Relaxed structures: Zn5SSe3Te

In Zn5SSe3Te, every Zn atom was replaced by Mg, Cd or Hg. Each began in the structure of Zn5SSe3Te, and the atoms and the lattice relaxed within its symmetry.

Zn5SSe3Te (Imm2), relaxed in r2SCAN+rVV10:
{"group": "Imm2", "cell": {"a": 4.024, "b": 4.025, "c": 28.238}, "sites": [["S", "2a", 0, 0, 0.1449], ["Se", "2a", 0, 0, 0.3539], ["Se", "2a", 0, 0, 0.5515], ["Se", "2a", 0, 0, 0.9528], ["Te", "2a", 0, 0, 0.7469], ["Zn", "2b", 0, 0.5, 0.0022], ["Zn", "2b", 0, 0.5, 0.1894], ["Zn", "2b", 0, 0.5, 0.4034], ["Zn", "2b", 0, 0.5, 0.6008], ["Zn", "2b", 0, 0.5, 0.8043]]}

Mg5SSe3Te (Imm2), relaxed in r2SCAN:
{"group": "Imm2", "cell": {"a": 4.25, "b": 4.251, "c": 29.748}, "sites": [["Mg", "2a", 0, 0, 0.0025], ["Mg", "2a", 0, 0, 0.188], ["Mg", "2a", 0, 0, 0.404], ["Mg", "2a", 0, 0, 0.6004], ["Mg", "2a", 0, 0, 0.805], ["S", "2b", 0, 0.5, 0.144], ["Se", "2b", 0, 0.5, 0.3547], ["Se", "2b", 0, 0.5, 0.5516], ["Se", "2b", 0, 0.5, 0.9532], ["Te", "2b", 0, 0.5, 0.7465]]}

Mg5SSe3Te (Imm2), relaxed in r2SCAN+rVV10:
{"group": "Imm2", "cell": {"a": 4.238, "b": 4.239, "c": 29.622}, "sites": [["Mg", "2a", 0, 0, 0.0025], ["Mg", "2a", 0, 0, 0.1879], ["Mg", "2a", 0, 0, 0.4041], ["Mg", "2a", 0, 0, 0.6004], ["Mg", "2a", 0, 0, 0.8051], ["S", "2b", 0, 0.5, 0.144], ["Se", "2b", 0, 0.5, 0.3547], ["Se", "2b", 0, 0.5, 0.5516], ["Se", "2b", 0, 0.5, 0.9533], ["Te", "2b", 0, 0.5, 0.7465]]}

Cd5SSe3Te (Imm2), relaxed in PBE:
{"group": "Imm2", "cell": {"a": 4.41, "b": 4.411, "c": 31.015}, "sites": [["Cd", "2b", 0, 0.5, 0.0021], ["Cd", "2b", 0, 0.5, 0.1901], ["Cd", "2b", 0, 0.5, 0.4032], ["Cd", "2b", 0, 0.5, 0.6007], ["Cd", "2b", 0, 0.5, 0.8038], ["S", "2a", 0, 0, 0.1453], ["Se", "2a", 0, 0, 0.3536], ["Se", "2a", 0, 0, 0.5515], ["Se", "2a", 0, 0, 0.9526], ["Te", "2a", 0, 0, 0.747]]}

Cd5SSe3Te (Imm2), relaxed in r2SCAN+rVV10:
{"group": "Imm2", "cell": {"a": 4.352, "b": 4.352, "c": 30.457}, "sites": [["Cd", "2a", 0, 0, 0.0022], ["Cd", "2a", 0, 0, 0.1897], ["Cd", "2a", 0, 0, 0.4033], ["Cd", "2a", 0, 0, 0.6007], ["Cd", "2a", 0, 0, 0.8041], ["S", "2b", 0, 0.5, 0.145], ["Se", "2b", 0, 0.5, 0.3538], ["Se", "2b", 0, 0.5, 0.5515], ["Se", "2b", 0, 0.5, 0.9527], ["Te", "2b", 0, 0.5, 0.7469]]}

Hg5SSe3Te (Imm2), relaxed in PBE:
{"group": "Imm2", "cell": {"a": 4.456, "b": 4.456, "c": 31.272}, "sites": [["Hg", "2b", 0, 0.5, 0.0021], ["Hg", "2b", 0, 0.5, 0.1908], ["Hg", "2b", 0, 0.5, 0.403], ["Hg", "2b", 0, 0.5, 0.6008], ["Hg", "2b", 0, 0.5, 0.8034], ["S", "2a", 0, 0, 0.1456], ["Se", "2a", 0, 0, 0.3533], ["Se", "2a", 0, 0, 0.5515], ["Se", "2a", 0, 0, 0.9525], ["Te", "2a", 0, 0, 0.7471]]}

Hg5SSe3Te (Imm2), relaxed in r2SCAN+rVV10:
{"group": "Imm2", "cell": {"a": 4.384, "b": 4.384, "c": 30.586}, "sites": [["Hg", "2a", 0, 0, 0.1964], ["Hg", "2a", 0, 0, 0.3991], ["Hg", "2a", 0, 0, 0.5968], ["Hg", "2a", 0, 0, 0.8097], ["Hg", "2a", 0, 0, 0.9978], ["S", "2b", 0, 0.5, 0.3547], ["Se", "2b", 0, 0.5, 0.1465], ["Se", "2b", 0, 0.5, 0.5474], ["Se", "2b", 0, 0.5, 0.9485], ["Te", "2b", 0, 0.5, 0.753]]}
